Relaxed structures: Al2Cu

Films of Al2Cu with (010) faces were cut to different thicknesses. Each has the bulk's composition, and bare surfaces. The in-plane lattice was held at the bulk's, and all atoms relaxed.

The (010) surface of Al2Cu (Cmcm), 5.8 Å film, relaxed in PBEsol:
6
Lattice="3.8957 0 0 0 3.7639 0 0 0 17.0159" pbc="T T F"
Al 0.974 1.882 6.357
Cu 2.922 0 6.807
Al 0.974 0 8.504
Al 2.922 1.882 8.512
Cu 0.974 1.882 10.209
Al 2.922 0 10.659

The (010) surface of Al2Cu (Cmcm), 11.7 Å film, relaxed in PBEsol:
12
Lattice="3.8957 0 0 0 3.7639 0 0 0 22.8508" pbc="T T F"
Al 0.974 1.882 6.356
Cu 2.922 0 6.776
Al 0.974 0 8.494
Al 2.922 1.882 8.472
Cu 0.974 1.882 10.419
Al 2.922 0 10.518
Al 0.974 0 12.333
Cu 2.922 1.882 12.432
Al 2.922 0 14.357
Al 0.974 1.882 14.379
Cu 0.974 0 16.075
Al 2.922 1.882 16.494

The (010) surface of Al2Cu (Cmcm), 17.5 Å film, relaxed in PBEsol:
18
Lattice="3.8957 0 0 0 3.7639 0 0 0 28.6857" pbc="T T F"
Al 0.974 1.882 6.352
Cu 2.922 0 6.782
Al 0.974 0 8.491
Al 2.922 1.882 8.467
Cu 0.974 1.882 10.408
Al 2.922 0 10.513
Al 0.974 0 12.324
Cu 2.922 1.882 12.382
Al 2.922 0 14.311
Al 0.974 1.882 14.375
Cu 0.974 0 16.304
Al 2.922 1.882 16.362
Al 0.974 1.882 18.172
Cu 2.922 0 18.278
Al 0.974 0 20.219
Al 2.922 1.882 20.195
Cu 0.974 1.882 21.904
Al 2.922 0 22.333
